Computed properties of LaPb2TaO6 (R3)

This crystal was built from LaPb2TaO6 (R-3; itself made from Ba2BiTaO6 by substitution) by rearranging the La and Pb atoms into a pattern of space group R3.

VASP relaxed the cell in PBE, with PBE PAW potentials (O, La, Ta_pv, Pb_d), a 520 eV cutoff, Gaussian smearing of 0.02 eV, at least 30 steps in each loop of a response to a field. That geometry also served for the hybrid HSE06@PBE (GPAW) and LAK (VASP).

Computing times, on virtual CPUs of a shared server
Method | k-points | One run
PBE (VASP) | 4×4×4 | not given
LAK (VASP) | 4×4×4 | not given
HSE06@PBE (GPAW) | 2×2×2 | 9.3 min on 6 CPUs
One run is the wall time to compute the 20-atom cell from scratch, at fixed geometry with those k-points, plus any analysis of its bands, orbitals and charges, which differs between methods.

A machine-learned potential finds that this structure, once disturbed, distorts and gains at least 15 meV per atom. Spin-orbit coupling is left out of the properties listed below, though the crystal holds Pb.

data_LaPb2TaO6
_symmetry_space_group_name_H-M 'R3'
_symmetry_Int_Tables_number 146
_cell_length_a 6.217
_cell_length_b 6.217
_cell_length_c 28.754
_cell_angle_alpha 90
_cell_angle_beta 90
_cell_angle_gamma 120
loop_
_atom_site_label
_atom_site_fract_x
_atom_site_fract_y
_atom_site_fract_z
O1 0.2561 0.2613 0.2083
O2 0.384 0.2811 0.0404
O3 0.2885 0.0594 0.2919
O4 0.437 0.0612 0.1259
La1 0 0 0.0025
Pb1 0 0 0.4982
Ta1 0 0 0.2504
Ta2 0 0 0.7495
Pb2 0 0 0.3647
La2 0 0 0.863
Pb3 0 0 0.1364
Pb4 0 0 0.6357

In PBE another ordering, of space group R-3, lies 18 meV/atom lower.

Property | Method and value
Band gap (eV) | PBE gives 2.36, HSE06@PBE gives 3.42, LAK gives 2.82
Formation energy (eV/atom) | PBE gives −2.321
Volume per atom (Å³) | PBE gives 16.04
Harmonic-mean electron mass (m_e) | PBE gives 1.343

In PBE the gap is direct in this ordered cell; the valence edge is mainly O p. The machine-learned potential MACE-MPA-0 has no result, as it relaxes the crystal to another structure.